Magnetic moments of Co3Cd2C (P4332)

The starting structure is that of Li2Pt3B (P4332), with Pt replaced by Co, B replaced by C, and Li replaced by Cd.

VASP relaxed the atoms and the lattice in PBE, with PBE PAW potentials (C, Co, Cd), a 520 eV cutoff, Gaussian smearing of 0.1 eV and 4×4×4 k-points along the computed cell's own vectors. The spins are collinear and spin–orbit coupling is left out, so no moment has an orbital part. An atom's moment is the part within a sphere round it, so the atoms' moments needn't add up to the cell's. In a test, such moments on V to Ni lay typically 0.2 to 0.4 μB from measured ordered moments. In a test, a search of spin orders like the one below ended with antiparallel spins for three in four known antiferromagnets, and with parallel ones for seven in eight ferromagnets.

Computing times, on virtual CPUs of a shared server
Method | k-points | Work | Runs | Total CPU time
PBE (VASP) | 4×4×4 | 1 cell of 24 atoms, relaxed | 4 | 9.1 h
A total includes any relaxation, mostly from another method's geometry, and further runs for band edges, spin states, other properties or references, whose cells and meshes can differ.

A machine-learned potential finds that the relaxed structure, once disturbed, distorts and gains about 111 meV per atom or more. The PBE formation energy is against the pure elements, each relaxed by the same method, and has no fitted corrections. In a test on known compounds, such values lay typically 0.05 eV per atom from measured enthalpies, and over 0.18 in one case of ten.

The crystal is cubic (P4332). Its 24-atom cell in JSON:
{"lattice_angstrom": [[6.6904, 0.0, 0.0], [0.0, 6.6904, 0.0], [0.0, 0.0, 6.6904]], "species": ["C", "C", "C", "C", "Co", "Co", "Co", "Co", "Co", "Co", "Co", "Co", "Co", "Co", "Co", "Co", "Cd", "Cd", "Cd", "Cd", "Cd", "Cd", "Cd", "Cd"], "fractional": [[0.875, 0.375, 0.125], [0.375, 0.125, 0.875], [0.625, 0.625, 0.625], [0.125, 0.875, 0.375], [0.2072, 0.0428, 0.625], [0.4572, 0.375, 0.7072], [0.0428, 0.625, 0.2072], [0.9572, 0.125, 0.2928], [0.2928, 0.9572, 0.125], [0.7072, 0.4572, 0.375], [0.5428, 0.875, 0.7928], [0.625, 0.2072, 0.0428], [0.375, 0.7072, 0.4572], [0.875, 0.7928, 0.5428], [0.125, 0.2928, 0.9572], [0.7928, 0.5428, 0.875], [0.3067, 0.3067, 0.3067], [0.0567, 0.4433, 0.5567], [0.5567, 0.0567, 0.4433], [0.4433, 0.5567, 0.0567], [0.1933, 0.6933, 0.8067], [0.9433, 0.9433, 0.9433], [0.8067, 0.1933, 0.6933], [0.6933, 0.8067, 0.1933]]}

Spin moments in μB, in the same order of atoms:
PBE: −0.03 −0.03 −0.03 −0.03 0.75 0.75 0.75 0.75 0.75 0.75 0.75 0.75 0.75 0.75 0.75 0.75 −0.03 −0.03 −0.03 −0.03 −0.03 −0.03 −0.03 −0.03

Net spin moment of the 24-atom cell: PBE gives 8.34 μB
Formation energy: PBE gives 0.457 eV/atom
Volume: PBE gives 12.48 Å³ per atom

In PBE the state given has parallel spins, and no gap or one of under 0.1 eV. Its spins started with sizes of 2.5 μB on Co. The crystal was first relaxed from a start with parallel spins, and two other patterns of signs were then tried at that geometry. The first state is the one given. The nearest other had antiparallel spins that cancel, and lay within 1 meV per atom of Co of it, above or below. So small a difference leaves the true order open. The relaxation kept the symmetry of the atoms and their starting spins. Any distortions of under 0.02 Å were then averaged out.

As the formation energy is positive, the crystal is unstable against its elements in this method.